ZrNb2Mn (Immm)

ZrNb2Mn was built from HfNb2Mn (Immm) by replacing Hf by Zr.

Structure relaxed by r2SCAN in our DFT code. Relaxed separately: the hybrid HSE06 (our DFT code), PBEsol (our DFT code) and the machine-learned potential MACE-MPA-0.

Computing times, on virtual CPUs of a shared Intel Xeon server
Method | k-points | One run
r2SCAN (our DFT code) | 12×12×12 | 1.8 min on 1 CPU
PBEsol (our DFT code) | 12×12×12 | 81 s on 1 CPU
r2SCAN+rVV10 (VASP) | 12×12×12 | not given
TM (VASP) | 12×12×12 | not given
HSE06 (our DFT code) | 10×10×10 | 42 s on 8 CPUs
MACE-MPA-0 | n/a | under 1 s on 1 CPU
One run is the wall time to compute the 4-atom cell from scratch, at fixed geometry with those k-points, plus any analysis of its bands, orbitals and charges, which differs between methods.

The properties listed below are for a state with no moment on Mn. The formation energy's elemental references include antiferromagnetic fcc Mn. The Fermi velocity is from interpolated bands, which at times puts it 10 to 20% too low. HSE06 tends to make a metal's bands too wide and its moments too large, so a GGA is often nearer to measurement. The density of states is a broadened average over interpolated bands, and can be 20% or more from the value at the Fermi level itself.

The crystal is orthorhombic (Immm). Its primitive cell in extended XYZ format, in Å:
4
Lattice="-3.2151 0 0 0 4.5055 0 1.6075 -2.2527 -4.7322" pbc="T T T"
Mn -1.608 2.253 0
Nb 0 2.253 -2.179
Nb -1.608 0 -2.553
Zr 0 0 0

Formation energy (eV/atom): r2SCAN gives 0.078, HSE06 gives 0.343, PBEsol gives −0.018, MACE-MPA-0 gives −0.030
Volume per atom (Å³): r2SCAN gives 17.14, HSE06 gives 17.08, PBEsol gives 16.61, MACE-MPA-0 gives 17.24
Bulk modulus (GPa): PBEsol gives 173, MACE-MPA-0 gives 145
Density of states at E_F (states/eV per atom): r2SCAN gives 0.72, HSE06 gives 0.50, PBEsol gives 0.80
Shear modulus (GPa): PBEsol gives 51, MACE-MPA-0 gives 44
Debye temperature from elasticity (K): PBEsol gives 327, MACE-MPA-0 gives 306
Highest phonon at Γ (cm⁻¹): r2SCAN gives 240, HSE06 gives 246, PBEsol gives 244, MACE-MPA-0 gives 209
Mean Fermi velocity (10⁵ m/s): r2SCAN gives 4.3, HSE06 gives 5.5, PBEsol gives 4.1

It has no band gap in r2SCAN, and the states at the Fermi level are mainly Nb d and Mn d. It has none in HSE06 either.

At 0 K, r2SCAN finds no imaginary vibration at the zone centre. In r2SCAN it is unstable against its elements.